Relaxed structures: Ta4Nb2C3

In Ta4Nb2C3, every Nb atom was replaced by Ti, V or Zr. Each began in the structure of Ta4Nb2C3, and the atoms and the lattice relaxed within its symmetry.

Ta4Nb2C3 (P3m1), relaxed in LDA (GPAW):
{"group": "P3m1", "cell": {"a": 3.078, "c": 14.69}, "sites": [["C", "1b", "1/3", "2/3", 0.3337], ["C", "1b", "1/3", "2/3", 0.6673], ["C", "1b", "1/3", "2/3", 0.9996], ["Nb", "1a", 0, 0, 0.2494], ["Nb", "1a", 0, 0, 0.5831], ["Ta", "1a", 0, 0, 0.9155], ["Ta", "1c", "2/3", "1/3", 0.0836], ["Ta", "1c", "2/3", "1/3", 0.4172], ["Ta", "1c", "2/3", "1/3", 0.7508]]}

Ta4Nb2C3 (P3m1), relaxed in r2SCAN+SOC (our DFT code):
{"group": "P3m1", "cell": {"a": 3.116, "c": 14.873}, "sites": [["C", "1b", "1/3", "2/3", 0.3341], ["C", "1b", "1/3", "2/3", 0.668], ["C", "1b", "1/3", "2/3", 0.9993], ["Nb", "1a", 0, 0, 0.2489], ["Nb", "1a", 0, 0, 0.5829], ["Ta", "1a", 0, 0, 0.9153], ["Ta", "1c", "2/3", "1/3", 0.0832], ["Ta", "1c", "2/3", "1/3", 0.4171], ["Ta", "1c", "2/3", "1/3", 0.7511]]}

Ta4Ti2C3 (P3m1), relaxed in PBEsol (our DFT code):
{"group": "P3m1", "cell": {"a": 3.069, "c": 14.686}, "sites": [["C", "1b", "1/3", "2/3", 0.0007], ["C", "1b", "1/3", "2/3", 0.3321], ["C", "1b", "1/3", "2/3", 0.664], ["Ta", "1a", 0, 0, 0.9154], ["Ta", "1c", "2/3", "1/3", 0.0863], ["Ta", "1c", "2/3", "1/3", 0.4175], ["Ta", "1c", "2/3", "1/3", 0.7487], ["Ti", "1a", 0, 0, 0.252], ["Ti", "1a", 0, 0, 0.5835]]}

Ta4Ti2C3 (P3m1), relaxed in LDA (GPAW):
{"group": "P3m1", "cell": {"a": 3.048, "c": 14.574}, "sites": [["C", "1b", "1/3", "2/3", 0.0007], ["C", "1b", "1/3", "2/3", 0.3323], ["C", "1b", "1/3", "2/3", 0.6639], ["Ta", "1a", 0, 0, 0.9155], ["Ta", "1c", "2/3", "1/3", 0.0864], ["Ta", "1c", "2/3", "1/3", 0.4176], ["Ta", "1c", "2/3", "1/3", 0.7486], ["Ti", "1a", 0, 0, 0.2519], ["Ti", "1a", 0, 0, 0.5832]]}

Ta4Ti2C3 (P3m1), relaxed in r2SCAN+SOC (our DFT code):
{"group": "P3m1", "cell": {"a": 3.087, "c": 14.763}, "sites": [["C", "1b", "1/3", "2/3", 0.0002], ["C", "1b", "1/3", "2/3", 0.3323], ["C", "1b", "1/3", "2/3", 0.6648], ["Ta", "1a", 0, 0, 0.9151], ["Ta", "1c", "2/3", "1/3", 0.0858], ["Ta", "1c", "2/3", "1/3", 0.4174], ["Ta", "1c", "2/3", "1/3", 0.749], ["Ti", "1a", 0, 0, 0.2517], ["Ti", "1a", 0, 0, 0.5836]]}

Ta4V2C3 (P3m1), relaxed in LDA (GPAW):
{"group": "P3m1", "cell": {"a": 3.015, "c": 14.197}, "sites": [["C", "1b", "1/3", "2/3", 0.0047], ["C", "1b", "1/3", "2/3", 0.33], ["C", "1b", "1/3", "2/3", 0.6557], ["Ta", "1a", 0, 0, 0.9163], ["Ta", "1c", "2/3", "1/3", 0.0932], ["Ta", "1c", "2/3", "1/3", 0.419], ["Ta", "1c", "2/3", "1/3", 0.7448], ["V", "1a", 0, 0, 0.2553], ["V", "1a", 0, 0, 0.581]]}

Ta4Zr2C3 (P3m1), relaxed in PBEsol (our DFT code):
{"group": "P3m1", "cell": {"a": 3.143, "c": 15.218}, "sites": [["C", "1b", "1/3", "2/3", 0.3366], ["C", "1b", "1/3", "2/3", 0.6762], ["C", "1b", "1/3", "2/3", 0.9952], ["Ta", "1a", 0, 0, 0.9147], ["Ta", "1c", "2/3", "1/3", 0.0761], ["Ta", "1c", "2/3", "1/3", 0.4152], ["Ta", "1c", "2/3", "1/3", 0.7546], ["Zr", "1a", 0, 0, 0.246], ["Zr", "1a", 0, 0, 0.5854]]}

Ta4Zr2C3 (P3m1), relaxed in LDA (GPAW):
{"group": "P3m1", "cell": {"a": 3.12, "c": 15.104}, "sites": [["C", "1b", "1/3", "2/3", 0.3366], ["C", "1b", "1/3", "2/3", 0.676], ["C", "1b", "1/3", "2/3", 0.9953], ["Ta", "1a", 0, 0, 0.9147], ["Ta", "1c", "2/3", "1/3", 0.0761], ["Ta", "1c", "2/3", "1/3", 0.4152], ["Ta", "1c", "2/3", "1/3", 0.7545], ["Zr", "1a", 0, 0, 0.2462], ["Zr", "1a", 0, 0, 0.5854]]}

Ta4Zr2C3 (P3m1), relaxed in r2SCAN+SOC (our DFT code):
{"group": "P3m1", "cell": {"a": 3.165, "c": 15.307}, "sites": [["C", "1b", "1/3", "2/3", 0.3369], ["C", "1b", "1/3", "2/3", 0.6772], ["C", "1b", "1/3", "2/3", 0.9948], ["Ta", "1a", 0, 0, 0.9145], ["Ta", "1c", "2/3", "1/3", 0.0757], ["Ta", "1c", "2/3", "1/3", 0.4151], ["Ta", "1c", "2/3", "1/3", 0.7548], ["Zr", "1a", 0, 0, 0.2456], ["Zr", "1a", 0, 0, 0.5854]]}

Ta4V2C3 (P3m1), held on the lattice of Ta4Nb2C3, relaxed in r2SCAN (our DFT code):
{"group": "P3m1", "cell": {"a": 3.118, "c": 14.874}, "sites": [["C", "1b", "1/3", "2/3", 0.0036], ["C", "1b", "1/3", "2/3", 0.3305], ["C", "1b", "1/3", "2/3", 0.6576], ["Ta", "1a", 0, 0, 0.9172], ["Ta", "1c", "2/3", "1/3", 0.0897], ["Ta", "1c", "2/3", "1/3", 0.4169], ["Ta", "1c", "2/3", "1/3", 0.7444], ["V", "1a", 0, 0, 0.2566], ["V", "1a", 0, 0, 0.5836]]}

Ta4V2C3 (P3m1), held on the lattice of Ta4Nb2C3, relaxed in PBEsol (our DFT code):
{"group": "P3m1", "cell": {"a": 3.1, "c": 14.801}, "sites": [["C", "1b", "1/3", "2/3", 0.0037], ["C", "1b", "1/3", "2/3", 0.3304], ["C", "1b", "1/3", "2/3", 0.6573], ["Ta", "1a", 0, 0, 0.9175], ["Ta", "1c", "2/3", "1/3", 0.0897], ["Ta", "1c", "2/3", "1/3", 0.4167], ["Ta", "1c", "2/3", "1/3", 0.7439], ["V", "1a", 0, 0, 0.257], ["V", "1a", 0, 0, 0.5838]]}

Ta4V2C3 (P3m1), held on the lattice of Ta4Nb2C3, relaxed in LDA (GPAW):
{"group": "P3m1", "cell": {"a": 3.079, "c": 14.69}, "sites": [["C", "1b", "1/3", "2/3", 0.0038], ["C", "1b", "1/3", "2/3", 0.3304], ["C", "1b", "1/3", "2/3", 0.6572], ["Ta", "1a", 0, 0, 0.9176], ["Ta", "1c", "2/3", "1/3", 0.0899], ["Ta", "1c", "2/3", "1/3", 0.4167], ["Ta", "1c", "2/3", "1/3", 0.7437], ["V", "1a", 0, 0, 0.257], ["V", "1a", 0, 0, 0.5837]]}

Ta4V2C3 (P3m1), held on the lattice of Ta4Nb2C3, relaxed in r2SCAN+SOC (our DFT code):
{"group": "P3m1", "cell": {"a": 3.116, "c": 14.872}, "sites": [["C", "1b", "1/3", "2/3", 0.0036], ["C", "1b", "1/3", "2/3", 0.3304], ["C", "1b", "1/3", "2/3", 0.6576], ["Ta", "1a", 0, 0, 0.9173], ["Ta", "1c", "2/3", "1/3", 0.0896], ["Ta", "1c", "2/3", "1/3", 0.4169], ["Ta", "1c", "2/3", "1/3", 0.7445], ["V", "1a", 0, 0, 0.2565], ["V", "1a", 0, 0, 0.5836]]}
